Relaxed structures: Ag2Cu

In Ag2Cu, one Ag atom in 24 (site 2 of 3) was replaced by Ni, Au or Pb. All runs used one cell of 36 atoms, in which the atoms and the lattice relaxed.

Ag2Cu (P-3m1), relaxed in r2SCAN:
{"group": "P-3m1", "cell": {"a": 2.831, "c": 20.073}, "sites": [["Ag", "2c", 0, 0, 0.3199], ["Ag", "2d", "1/3", "2/3", 0.1996], ["Ag", "2d", "1/3", "2/3", 0.5599], ["Cu", "1a", 0, 0, 0], ["Cu", "2d", "1/3", "2/3", 0.907]]}

Ag2Cu (P-3m1), relaxed in PBEsol:
{"group": "P-3m1", "cell": {"a": 2.801, "c": 19.909}, "sites": [["Ag", "2c", 0, 0, 0.3208], ["Ag", "2d", "1/3", "2/3", 0.2011], ["Ag", "2d", "1/3", "2/3", 0.5597], ["Cu", "1a", 0, 0, 0], ["Cu", "2d", "1/3", "2/3", 0.9058]]}

Ag2Cu (P-3m1), relaxed in HSE06:
{"group": "P-3m1", "cell": {"a": 2.864, "c": 20.235}, "sites": [["Ag", "2c", 0, 0, 0.321], ["Ag", "2d", "1/3", "2/3", 0.4404], ["Ag", "2d", "1/3", "2/3", 0.7987], ["Cu", "1a", 0, 0, 0], ["Cu", "2d", "1/3", "2/3", 0.0945]]}

Ni substituting for Ag (site 2 of 3) in Ag2Cu (P-3m1), 1 in 24, relaxed in r2SCAN:
{"group": "P3m1", "cell": {"a": 5.624, "c": 20.072}, "sites": [["Ag", "1a", 0, 0, 0.7999], ["Ag", "1b", "1/3", "2/3", 0.3198], ["Ag", "1b", "1/3", "2/3", 0.6767], ["Ag", "1c", "2/3", "1/3", 0.2031], ["Ag", "1c", "2/3", "1/3", 0.5599], ["Ag", "3d", 0, 0.5, 0.4399], ["Ag", "3d", 0.0004, 0.5002, 0.7992], ["Ag", "3d", 0.1648, 0.3296, 0.5559], ["Ag", "3d", 0.1664, 0.3327, 0.2009], ["Ag", "3d", 0.3296, 0.1648, 0.3238], ["Ag", "3d", 0.3327, 0.1663, 0.6787], ["Cu", "1a", 0, 0, 0.0938], ["Cu", "1b", "1/3", "2/3", 0.0011], ["Cu", "1c", "2/3", "1/3", 0.9063], ["Cu", "3d", 0.1676, 0.3351, 0.9068], ["Cu", "3d", 0.3338, 0.1669, 0.0002], ["Cu", "3d", 0.5017, 0.0034, 0.0943], ["Ni", "1a", 0, 0, 0.4401]]}

Ni substituting for Ag (site 2 of 3) in Ag2Cu (P-3m1), 1 in 24, relaxed in PBEsol:
{"group": "P3m1", "cell": {"a": 5.568, "c": 19.904}, "sites": [["Ag", "1a", 0, 0, 0.7983], ["Ag", "1b", "1/3", "2/3", 0.3208], ["Ag", "1b", "1/3", "2/3", 0.6762], ["Ag", "1c", "2/3", "1/3", 0.2042], ["Ag", "1c", "2/3", "1/3", 0.5595], ["Ag", "3d", 0, 0.5, 0.4402], ["Ag", "3d", 0.0003, 0.5002, 0.7978], ["Ag", "3d", 0.165, 0.33, 0.556], ["Ag", "3d", 0.1664, 0.3328, 0.2024], ["Ag", "3d", 0.3299, 0.165, 0.3244], ["Ag", "3d", 0.3327, 0.1664, 0.6778], ["Cu", "1a", 0, 0, 0.0949], ["Cu", "1b", "1/3", "2/3", 0.0008], ["Cu", "1c", "2/3", "1/3", 0.9052], ["Cu", "3d", 0.1673, 0.3345, 0.9056], ["Cu", "3d", 0.3338, 0.1669, 0.0002], ["Cu", "3d", 0.5012, 0.0024, 0.0954], ["Ni", "1a", 0, 0, 0.4403]]}

Ni substituting for Ag (site 2 of 3) in Ag2Cu (P-3m1), 1 in 24, relaxed in HSE06:
{"group": "P3m1", "cell": {"a": 5.69, "c": 20.221}, "sites": [["Ag", "1a", 0, 0, 0.7981], ["Ag", "1b", "1/3", "2/3", 0.321], ["Ag", "1b", "1/3", "2/3", 0.6759], ["Ag", "1c", "2/3", "1/3", 0.2046], ["Ag", "1c", "2/3", "1/3", 0.5595], ["Ag", "3d", 0, 0.5, 0.4403], ["Ag", "3d", 0.0004, 0.5002, 0.7975], ["Ag", "3d", 0.1647, 0.3293, 0.5558], ["Ag", "3d", 0.1664, 0.3328, 0.2026], ["Ag", "3d", 0.3293, 0.1647, 0.3247], ["Ag", "3d", 0.3327, 0.1664, 0.6777], ["Cu", "1a", 0, 0, 0.0952], ["Cu", "1b", "1/3", "2/3", 0.001], ["Cu", "1c", "2/3", "1/3", 0.9048], ["Cu", "3d", 0.1675, 0.335, 0.9053], ["Cu", "3d", 0.3338, 0.1669, 0.0002], ["Cu", "3d", 0.5015, 0.0031, 0.0958], ["Ni", "1a", 0, 0, 0.4403]]}

Au substituting for Ag (site 2 of 3) in Ag2Cu (P-3m1), 1 in 24, relaxed in r2SCAN:
{"group": "P3m1", "cell": {"a": 5.663, "c": 20.087}, "sites": [["Ag", "1a", 0, 0, 0.8009], ["Ag", "1b", "1/3", "2/3", 0.319], ["Ag", "1b", "1/3", "2/3", 0.6796], ["Ag", "1c", "2/3", "1/3", 0.2002], ["Ag", "1c", "2/3", "1/3", 0.5608], ["Ag", "3d", 0, 0.5, 0.4401], ["Ag", "3d", 0.0001, 0.5001, 0.8003], ["Ag", "3d", 0.1666, 0.3332, 0.1993], ["Ag", "3d", 0.1668, 0.3335, 0.5602], ["Ag", "3d", 0.3331, 0.1665, 0.6804], ["Ag", "3d", 0.3334, 0.1667, 0.3197], ["Au", "1a", 0, 0, 0.4401], ["Cu", "1a", 0, 0, 0.0927], ["Cu", "1b", "1/3", "2/3", 0.0004], ["Cu", "1c", "2/3", "1/3", 0.9068], ["Cu", "3d", 0.1674, 0.3348, 0.907], ["Cu", "3d", 0.3337, 0.1668, 0.9998], ["Cu", "3d", 0.5009, 0.0018, 0.093]]}

Au substituting for Ag (site 2 of 3) in Ag2Cu (P-3m1), 1 in 24, relaxed in PBEsol:
{"group": "P3m1", "cell": {"a": 5.603, "c": 19.919}, "sites": [["Ag", "1a", 0, 0, 0.7992], ["Ag", "1b", "1/3", "2/3", 0.3201], ["Ag", "1b", "1/3", "2/3", 0.6788], ["Ag", "1c", "2/3", "1/3", 0.2015], ["Ag", "1c", "2/3", "1/3", 0.5604], ["Ag", "3d", 0, 0.5, 0.4403], ["Ag", "3d", 0.0001, 0.5001, 0.7989], ["Ag", "3d", 0.1666, 0.3332, 0.2008], ["Ag", "3d", 0.1667, 0.3335, 0.5599], ["Ag", "3d", 0.3332, 0.1666, 0.6794], ["Ag", "3d", 0.3334, 0.1667, 0.3206], ["Au", "1a", 0, 0, 0.4404], ["Cu", "1a", 0, 0, 0.094], ["Cu", "1b", "1/3", "2/3", 0.0002], ["Cu", "1c", "2/3", "1/3", 0.9057], ["Cu", "3d", 0.167, 0.334, 0.9058], ["Cu", "3d", 0.3334, 0.1667, 0.9999], ["Cu", "3d", 0.5006, 0.0011, 0.0942]]}

Au substituting for Ag (site 2 of 3) in Ag2Cu (P-3m1), 1 in 24, relaxed in HSE06:
{"group": "P3m1", "cell": {"a": 5.727, "c": 20.238}, "sites": [["Ag", "1a", 0, 0, 0.799], ["Ag", "1b", "1/3", "2/3", 0.3201], ["Ag", "1b", "1/3", "2/3", 0.6782], ["Ag", "1c", "2/3", "1/3", 0.2023], ["Ag", "1c", "2/3", "1/3", 0.5604], ["Ag", "3d", 0, 0.5, 0.4404], ["Ag", "3d", 0.0001, 0.5001, 0.7985], ["Ag", "3d", 0.1666, 0.3332, 0.5595], ["Ag", "3d", 0.1666, 0.3332, 0.2012], ["Ag", "3d", 0.3331, 0.1665, 0.6791], ["Ag", "3d", 0.3331, 0.1666, 0.3211], ["Au", "1a", 0, 0, 0.4404], ["Cu", "1a", 0, 0, 0.0944], ["Cu", "1b", "1/3", "2/3", 0.0004], ["Cu", "1c", "2/3", "1/3", 0.9052], ["Cu", "3d", 0.1673, 0.3345, 0.9055], ["Cu", "3d", 0.3335, 0.1668, 0.9999], ["Cu", "3d", 0.5008, 0.0016, 0.0946]]}

Pb substituting for Ag (site 2 of 3) in Ag2Cu (P-3m1), 1 in 24, relaxed in r2SCAN:
{"group": "P3m1", "cell": {"a": 5.666, "c": 20.441}, "sites": [["Ag", "1a", 0, 0, 0.802], ["Ag", "1b", "1/3", "2/3", 0.3174], ["Ag", "1b", "1/3", "2/3", 0.6852], ["Ag", "1c", "2/3", "1/3", 0.1944], ["Ag", "1c", "2/3", "1/3", 0.5627], ["Ag", "3d", 0, 0.5, 0.4401], ["Ag", "3d", 0.167, 0.334, 0.1961], ["Ag", "3d", 0.1682, 0.3365, 0.5666], ["Ag", "3d", 0.3341, 0.1671, 0.6839], ["Ag", "3d", 0.3367, 0.1683, 0.3133], ["Ag", "3d", 0.5002, 0.0003, 0.803], ["Cu", "1a", 0, 0, 0.0912], ["Cu", "1b", "1/3", "2/3", 0.9982], ["Cu", "1c", "2/3", "1/3", 0.908], ["Cu", "3d", 0.0036, 0.5018, 0.0905], ["Cu", "3d", 0.1648, 0.3296, 0.9074], ["Cu", "3d", 0.3323, 0.1661, 0.9995], ["Pb", "1a", 0, 0, 0.44]]}

Pb substituting for Ag (site 2 of 3) in Ag2Cu (P-3m1), 1 in 24, relaxed in PBEsol:
{"group": "P3m1", "cell": {"a": 5.614, "c": 20.197}, "sites": [["Ag", "1a", 0, 0, 0.8004], ["Ag", "1b", "1/3", "2/3", 0.3186], ["Ag", "1b", "1/3", "2/3", 0.6841], ["Ag", "1c", "2/3", "1/3", 0.1961], ["Ag", "1c", "2/3", "1/3", 0.562], ["Ag", "3d", 0.167, 0.334, 0.1979], ["Ag", "3d", 0.1683, 0.3366, 0.5657], ["Ag", "3d", 0.3341, 0.1671, 0.6827], ["Ag", "3d", 0.3367, 0.1683, 0.3149], ["Ag", "3d", 0.5, 0, 0.4403], ["Ag", "3d", 0.5002, 0.0003, 0.8013], ["Cu", "1a", 0, 0, 0.0924], ["Cu", "1b", "1/3", "2/3", 0.9984], ["Cu", "1c", "2/3", "1/3", 0.9067], ["Cu", "3d", 0.0035, 0.5018, 0.0919], ["Cu", "3d", 0.1651, 0.3302, 0.9062], ["Cu", "3d", 0.3329, 0.1664, 0.9995], ["Pb", "1a", 0, 0, 0.4403]]}

Pb substituting for Ag (site 2 of 3) in Ag2Cu (P-3m1), 1 in 24, relaxed in HSE06:
{"group": "P3m1", "cell": {"a": 5.731, "c": 20.586}, "sites": [["Ag", "1a", 0, 0, 0.8002], ["Ag", "1b", "1/3", "2/3", 0.3182], ["Ag", "1b", "1/3", "2/3", 0.6834], ["Ag", "1c", "2/3", "1/3", 0.1971], ["Ag", "1c", "2/3", "1/3", 0.5625], ["Ag", "3d", 0, 0.5, 0.4404], ["Ag", "3d", 0.1668, 0.3337, 0.1981], ["Ag", "3d", 0.1683, 0.3366, 0.5654], ["Ag", "3d", 0.3337, 0.1669, 0.6825], ["Ag", "3d", 0.3367, 0.1683, 0.3153], ["Ag", "3d", 0.5001, 0.0003, 0.8009], ["Cu", "1a", 0, 0, 0.0928], ["Cu", "1b", "1/3", "2/3", 0.9986], ["Cu", "1c", "2/3", "1/3", 0.9064], ["Cu", "3d", 0.0017, 0.5008, 0.0923], ["Cu", "3d", 0.1652, 0.3305, 0.9058], ["Cu", "3d", 0.3319, 0.1659, 0.9994], ["Pb", "1a", 0, 0, 0.4404]]}
